Hf3VS2Se6 (Cm)

The starting structure is that of HfSe2 (P-3m1), with 1/4 of the Se replaced by S and 1/4 of the Hf replaced by V in one ordered arrangement.

We optimised the atoms and lattice with plane-wave r2SCAN+D3(BJ) in our DFT code, keeping the symmetry. We then ran the hybrid HISS (our DFT code) on the result. For comparison we relaxed it with rVV10 (our DFT code).

Computing times, on virtual CPUs of a shared AMD EPYC server
Method | k-points | One run
r2SCAN+D3(BJ) (our DFT code) | 8×8×8 | 3.9 min on 16 CPUs
r2SCAN+D3(BJ) (VASP) | 8×8×8 | not given
rVV10 (our DFT code) | 8×8×8 | 3.3 min on 8 CPUs
r2SCAN+D3(BJ)-ATM (our DFT code) | 8×8×8 | 5.3 min on 6 CPUs
HISS (our DFT code) | 5×5×5 | 3 min on 16 CPUs
HSE06+D3(BJ) (our DFT code) | 5×5×5 | 2.9 min on 16 CPUs
One run is the wall time to compute the 12-atom cell from scratch, at fixed geometry with those k-points, plus any analysis of its bands, orbitals and charges, which differs between methods.

The formation energy's elemental references include the S8 molecule. HISS is a doubly range-separated hybrid on PBE, with exact exchange only at middle range. The density of states is a broadened average over interpolated bands, and can be 20% or more from the value at the Fermi level itself. Bulk Hf3VS2Se6 was computed with parallel spins. At its relaxed geometry under rVV10, the lower of two antiparallel starts ends within 15 meV per magnetic atom, so the true order is left open.

data_Hf3VS2Se6
_symmetry_space_group_name_H-M 'Cm'
_symmetry_Int_Tables_number 8
_cell_length_a 13.666
_cell_length_b 3.679
_cell_length_c 12.57
_cell_angle_alpha 90
_cell_angle_beta 117.47
_cell_angle_gamma 90
loop_
_atom_site_label
_atom_site_fract_x
_atom_site_fract_y
_atom_site_fract_z
S1 0.8798 0 0.6087
S2 0.3864 0 0.8687
V1 0.9942 0 0.9969
Se1 0.1247 0 0.9015
Se2 0.8714 0 0.0927
Se3 0.6207 0 0.1308
Se4 0.3703 0 0.3485
Se5 0.1307 0 0.3965
Se6 0.6294 0 0.6521
Hf1 0.5032 0 0.2455
Hf2 0.9986 0 0.5037
Hf3 0.4907 0 0.7545

Formation energy (eV/atom): r2SCAN+D3(BJ) gives −1.413, rVV10 gives −1.178
Spin moment per atom (μB): r2SCAN+D3(BJ) gives 0.09, HISS gives 0.15, rVV10 gives 0.09
Volume per atom (Å³): r2SCAN+D3(BJ) gives 23.37, rVV10 gives 23.85
Density of states within 0.4 eV of E_F (states/eV per atom): r2SCAN+D3(BJ) gives 0.27, rVV10 gives 0.38

It has no band gap in r2SCAN+D3(BJ), and the states at the Fermi level are mainly Se p and V d.